Relaxed structures from a DFT study of Cd on C's site in C (Fd-3m)

They can include metastable forms, forms that only their symmetry keeps from distorting, and reference structures, such as a clean host or a free molecule. Many lattices were held, and may come from another functional.

A supercell with the defect (63 C and 1 Cd atoms, charge -2), relaxed in r2SCAN:
64
Lattice="0 0 7.1222 0 -7.1222 0 7.1222 0 0" pbc="T T T"
Cd 0.446 -6.677 0.445
C 4.007 -6.677 0.445
C 2.265 -4.857 0.41
C 0.446 -3.116 0.445
C 4.007 -3.116 0.445
C 5.748 -1.375 0.41
C 5.748 -4.857 0.481
C 2.265 -1.375 0.481
C 3.117 -5.79 1.333
C 1.333 -4.005 1.333
C 4.867 -3.976 1.324
C 3.146 -2.256 1.324
C 6.68 -2.227 1.333
C 4.896 -0.443 1.333
C 6.469 -5.579 1.544
C 1.544 -0.654 1.544
C 3.997 -4.897 2.226
C 2.226 -3.126 2.226
C 5.787 -3.107 2.226
C 4.016 -1.335 2.226
C 2.265 -6.713 2.265
C 5.748 -6.642 2.265
C 0.41 -4.857 2.265
C 0.481 -1.375 2.265
C 1.333 -5.79 3.117
C 4.867 -5.798 3.146
C 3.112 -4.011 3.112
C 6.689 -3.976 3.146
C 1.325 -2.256 3.146
C 4.901 -2.221 3.112
C 3.146 -0.434 3.146
C 6.68 -0.443 3.117
C 0.446 -6.677 4.006
C 4.007 -6.677 4.006
C 2.226 -4.897 3.997
C 5.787 -4.897 4.016
C 0.446 -3.116 4.006
C 4.007 -3.116 4.006
C 2.226 -1.335 4.016
C 5.787 -1.335 3.997
C 3.146 -5.798 4.867
C 6.68 -5.79 4.895
C 1.325 -3.976 4.867
C 4.901 -4.011 4.901
C 6.689 -2.256 4.867
C 3.112 -2.221 4.901
C 1.333 -0.443 4.895
C 4.867 -0.434 4.867
C 5.748 -6.713 5.748
C 2.265 -6.642 5.748
C 0.481 -4.857 5.748
C 0.41 -1.375 5.748
C 4.016 -4.897 5.787
C 2.226 -3.107 5.787
C 5.787 -3.125 5.787
C 3.997 -1.335 5.787
C 1.544 -5.579 6.469
C 6.469 -0.653 6.469
C 4.896 -5.79 6.68
C 3.146 -3.976 6.688
C 6.68 -4.005 6.68
C 4.867 -2.256 6.688
C 1.333 -2.227 6.68
C 3.117 -0.443 6.68

A supercell with the defect (215 C and 1 Cd atoms, charge -2), relaxed in r2SCAN:
216
Lattice="0 0 10.6834 0 -10.6834 0 10.6834 0 0" pbc="T T T"
Cd 0.444 -10.237 0.445
C 4.011 -10.238 0.445
C 7.564 -10.238 0.444
C 5.787 -8.455 0.444
C 2.274 -8.41 0.408
C 0.446 -6.673 0.444
C 4.031 -6.653 0.441
C 7.544 -6.653 0.449
C 2.228 -4.896 0.444
C 5.787 -4.896 0.445
C 9.346 -4.897 0.444
C 0.445 -3.12 0.445
C 4.031 -3.14 0.449
C 7.543 -3.14 0.441
C 9.301 -1.383 0.408
C 5.787 -1.337 0.444
C 9.302 -8.411 0.48
C 2.272 -1.381 0.481
C 3.124 -9.35 1.333
C 6.673 -9.345 1.337
C 1.334 -7.559 1.332
C 4.901 -7.562 1.335
C 8.414 -7.523 1.33
C 3.122 -5.783 1.335
C 6.667 -5.776 1.334
C 10.236 -5.782 1.337
C 1.338 -4.01 1.337
C 4.908 -4.017 1.334
C 8.452 -4.01 1.335
C 3.16 -2.27 1.331
C 6.673 -2.231 1.335
C 10.24 -2.233 1.333
C 4.901 -0.447 1.337
C 8.45 -0.443 1.332
C 1.551 -0.66 1.55
C 10.023 -9.132 1.55
C 5.787 -10.238 2.227
C 4.007 -8.459 2.223
C 7.55 -8.449 2.233
C 2.224 -6.676 2.223
C 5.785 -6.674 2.228
C 9.34 -6.659 2.233
C 0.445 -4.897 2.227
C 4.01 -4.899 2.228
C 7.564 -4.894 2.228
C 2.235 -3.134 2.234
C 5.79 -3.119 2.228
C 9.35 -3.117 2.223
C 4.025 -1.344 2.234
C 7.567 -1.333 2.223
C 2.274 -10.275 2.272
C 9.302 -10.202 2.271
C 0.41 -8.411 2.271
C 0.482 -1.383 2.272
C 1.334 -9.35 3.123
C 4.901 -9.347 3.121
C 3.114 -7.569 3.113
C 6.67 -7.563 3.12
C 1.336 -5.783 3.121
C 4.896 -5.787 3.116
C 8.454 -5.779 3.12
C 3.121 -4.013 3.12
C 6.678 -4.005 3.116
C 10.238 -4.01 3.121
C 4.904 -2.23 3.12
C 8.46 -2.223 3.113
C 6.674 -0.445 3.121
C 10.241 -0.443 3.123
C 8.414 -9.352 3.159
C 10.243 -7.523 3.159
C 1.331 -2.27 3.16
C 3.161 -0.44 3.16
C 0.446 -10.238 4.01
C 4.031 -10.242 4.03
C 7.544 -10.234 4.03
C 2.224 -8.459 4.006
C 5.785 -8.455 4.009
C 9.34 -8.449 4.023
C 0.441 -6.653 4.03
C 4.006 -6.678 4.004
C 7.566 -6.675 4.008
C 2.229 -4.899 4.009
C 5.787 -4.896 4.006
C 9.346 -4.894 4.009
C 0.449 -3.14 4.03
C 4.009 -3.118 4.008
C 7.569 -3.115 4.004
C 2.235 -1.344 4.024
C 5.79 -1.338 4.009
C 9.35 -1.333 4.006
C 3.122 -9.347 4.9
C 6.667 -9.349 4.906
C 10.236 -9.345 4.9
C 1.336 -7.562 4.9
C 4.896 -7.566 4.895
C 8.454 -7.563 4.903
C 3.117 -5.787 4.895
C 6.677 -5.786 4.897
C 10.239 -5.776 4.906
C 1.335 -4.017 4.907
C 4.898 -4.007 4.897
C 8.457 -4.005 4.895
C 3.121 -2.23 4.904
C 6.678 -2.226 4.895
C 10.238 -2.231 4.9
C 1.338 -0.447 4.901
C 4.908 -0.444 4.907
C 8.453 -0.445 4.9
C 2.228 -10.238 5.786
C 5.787 -10.238 5.786
C 9.346 -10.238 5.786
C 0.445 -8.455 5.786
C 4.01 -8.455 5.783
C 7.564 -8.455 5.788
C 2.229 -6.673 5.783
C 5.787 -6.676 5.786
C 9.346 -6.674 5.788
C 0.445 -4.896 5.786
C 4.008 -4.896 5.786
C 7.567 -4.896 5.786
C 2.229 -3.119 5.789
C 5.787 -3.117 5.786
C 9.346 -3.119 5.783
C 0.445 -1.337 5.786
C 4.01 -1.338 5.789
C 7.564 -1.338 5.783
C 1.338 -9.345 6.672
C 4.907 -9.348 6.666
C 8.452 -9.347 6.673
C 3.121 -7.562 6.669
C 6.678 -7.566 6.677
C 10.238 -7.562 6.673
C 1.335 -5.775 6.666
C 4.898 -5.785 6.676
C 8.457 -5.787 6.677
C 3.117 -4.005 6.678
C 6.676 -4.007 6.676
C 10.239 -4.017 6.666
C 1.336 -2.23 6.673
C 4.896 -2.226 6.678
C 8.453 -2.23 6.669
C 3.121 -0.445 6.673
C 6.666 -0.444 6.666
C 10.236 -0.447 6.672
C 4.031 -10.233 7.542
C 7.543 -10.242 7.542
C 2.235 -8.449 7.549
C 0.449 -6.653 7.542
C 0.441 -3.14 7.542
C 9.34 -1.344 7.549
C 0.445 -10.238 7.563
C 5.79 -8.455 7.563
C 9.35 -8.459 7.566
C 4.009 -6.674 7.564
C 7.569 -6.678 7.567
C 2.229 -4.893 7.563
C 5.787 -4.896 7.566
C 9.346 -4.899 7.563
C 4.005 -3.115 7.568
C 7.565 -3.118 7.564
C 2.224 -1.333 7.566
C 5.784 -1.338 7.563
C 3.16 -9.352 8.413
C 10.24 -9.35 8.449
C 1.331 -7.522 8.413
C 10.243 -2.27 8.413
C 8.413 -0.44 8.413
C 6.673 -9.347 8.452
C 4.904 -7.562 8.453
C 8.46 -7.569 8.459
C 3.121 -5.779 8.453
C 6.678 -5.787 8.456
C 10.238 -5.783 8.452
C 1.336 -4.009 8.452
C 4.896 -4.005 8.456
C 8.453 -4.013 8.453
C 3.114 -2.223 8.459
C 6.67 -2.23 8.453
C 1.333 -0.442 8.45
C 4.9 -0.445 8.452
C 9.301 -10.274 9.3
C 2.272 -10.202 9.301
C 5.787 -10.238 9.345
C 7.567 -8.459 9.349
C 0.482 -8.41 9.3
C 4.024 -8.449 9.339
C 2.235 -6.659 9.338
C 5.79 -6.673 9.344
C 9.35 -6.676 9.349
C 0.445 -4.896 9.345
C 4.01 -4.893 9.345
C 7.564 -4.899 9.344
C 2.224 -3.116 9.349
C 5.784 -3.119 9.345
C 9.34 -3.134 9.339
C 0.409 -1.381 9.301
C 4.007 -1.333 9.349
C 7.55 -1.344 9.338
C 1.551 -9.133 10.022
C 10.023 -0.66 10.022
C 8.45 -9.35 10.24
C 4.901 -9.345 10.235
C 6.674 -7.562 10.237
C 10.241 -7.559 10.24
C 3.161 -7.522 10.242
C 1.338 -5.782 10.235
C 4.908 -5.775 10.238
C 8.453 -5.783 10.237
C 3.121 -4.009 10.237
C 6.666 -4.017 10.238
C 10.236 -4.01 10.235
C 8.413 -2.27 10.242
C 1.333 -2.232 10.24
C 4.9 -2.23 10.237
C 3.123 -0.442 10.24
C 6.673 -0.447 10.235

A supercell with the defect (63 C and 1 Cd atoms, charge -2), relaxed in HSE06 with r2SCAN's correction to the forces for the k-mesh:
64
Lattice="0 0 7.0868 0 -7.0868 0 7.0868 0 0" pbc="T T T"
Cd 0.445 -6.644 0.439
C 3.988 -6.644 0.44
C 2.257 -4.831 0.408
C 0.445 -3.1 0.44
C 3.988 -3.1 0.439
C 5.719 -1.369 0.408
C 5.719 -4.832 0.472
C 2.257 -1.369 0.472
C 3.101 -5.758 1.325
C 1.327 -3.984 1.325
C 4.842 -3.954 1.317
C 3.13 -2.242 1.317
C 6.646 -2.213 1.325
C 4.871 -0.439 1.325
C 6.435 -5.547 1.536
C 1.538 -0.65 1.536
C 3.98 -4.872 2.212
C 2.216 -3.108 2.212
C 5.759 -3.092 2.212
C 3.996 -1.329 2.212
C 2.257 -6.676 2.252
C 5.719 -6.612 2.252
C 0.413 -4.832 2.252
C 0.477 -1.369 2.252
C 1.327 -5.758 3.1
C 4.842 -5.766 3.129
C 3.096 -3.988 3.095
C 6.654 -3.954 3.129
C 1.318 -2.243 3.129
C 4.876 -2.209 3.095
C 3.13 -0.43 3.129
C 6.646 -0.439 3.1
C 0.445 -6.644 3.983
C 3.988 -6.644 3.983
C 2.216 -4.872 3.975
C 5.759 -4.872 3.991
C 0.445 -3.1 3.983
C 3.988 -3.1 3.983
C 2.216 -1.328 3.991
C 5.759 -1.329 3.975
C 3.13 -5.766 4.841
C 1.318 -3.955 4.841
C 6.654 -2.242 4.841
C 4.842 -0.43 4.841
C 6.646 -5.758 4.87
C 4.876 -3.988 4.875
C 3.097 -2.209 4.874
C 1.327 -0.439 4.87
C 5.719 -6.676 5.714
C 2.257 -6.611 5.714
C 0.477 -4.832 5.714
C 0.412 -1.369 5.714
C 3.996 -4.872 5.755
C 2.216 -3.092 5.755
C 5.759 -3.108 5.755
C 3.98 -1.328 5.755
C 1.538 -5.547 6.433
C 6.435 -0.65 6.433
C 4.871 -5.758 6.644
C 6.646 -3.984 6.644
C 1.327 -2.213 6.644
C 3.101 -0.439 6.644
C 3.13 -3.955 6.653
C 4.842 -2.243 6.653

A supercell with the defect (63 C and 1 Cd atoms, charge -2), relaxed in PBEsol with r2SCAN's correction to the forces for the k-mesh:
64
Lattice="0 0 7.1099 0 -7.1099 0 7.1099 0 0" pbc="T T T"
Cd 0.446 -6.665 0.441
C 4.001 -6.665 0.441
C 2.263 -4.848 0.409
C 0.446 -3.11 0.441
C 4.001 -3.11 0.441
C 5.739 -1.373 0.409
C 5.739 -4.848 0.473
C 2.263 -1.372 0.473
C 3.111 -5.777 1.33
C 1.331 -3.997 1.33
C 4.858 -3.968 1.321
C 3.14 -2.25 1.322
C 6.667 -2.221 1.33
C 4.887 -0.441 1.33
C 6.457 -5.566 1.54
C 1.542 -0.651 1.54
C 3.992 -4.888 2.219
C 2.223 -3.119 2.219
C 5.779 -3.102 2.219
C 4.01 -1.333 2.219
C 2.263 -6.698 2.258
C 5.739 -6.634 2.258
C 0.414 -4.848 2.258
C 0.478 -1.373 2.258
C 1.331 -5.777 3.11
C 4.858 -5.785 3.139
C 3.107 -4.001 3.105
C 6.676 -3.968 3.139
C 1.323 -2.25 3.139
C 4.892 -2.216 3.105
C 3.14 -0.432 3.139
C 6.668 -0.441 3.11
C 0.446 -6.665 3.996
C 4.001 -6.665 3.996
C 2.223 -4.888 3.987
C 5.779 -4.888 4.005
C 0.446 -3.11 3.996
C 4.001 -3.11 3.996
C 2.223 -1.333 4.005
C 5.778 -1.333 3.988
C 3.14 -5.785 4.857
C 6.667 -5.777 4.886
C 1.323 -3.968 4.857
C 4.892 -4.001 4.89
C 3.107 -2.216 4.89
C 6.675 -2.25 4.857
C 1.331 -0.44 4.886
C 4.858 -0.432 4.857
C 5.739 -6.698 5.734
C 2.263 -6.633 5.734
C 0.478 -4.848 5.734
C 0.414 -1.372 5.734
C 4.01 -4.888 5.774
C 2.223 -3.102 5.774
C 5.778 -3.119 5.774
C 3.992 -1.333 5.774
C 1.542 -5.566 6.455
C 6.457 -0.651 6.455
C 4.887 -5.777 6.666
C 3.14 -3.968 6.674
C 6.668 -3.997 6.666
C 1.331 -2.22 6.666
C 4.858 -2.25 6.674
C 3.111 -0.44 6.666
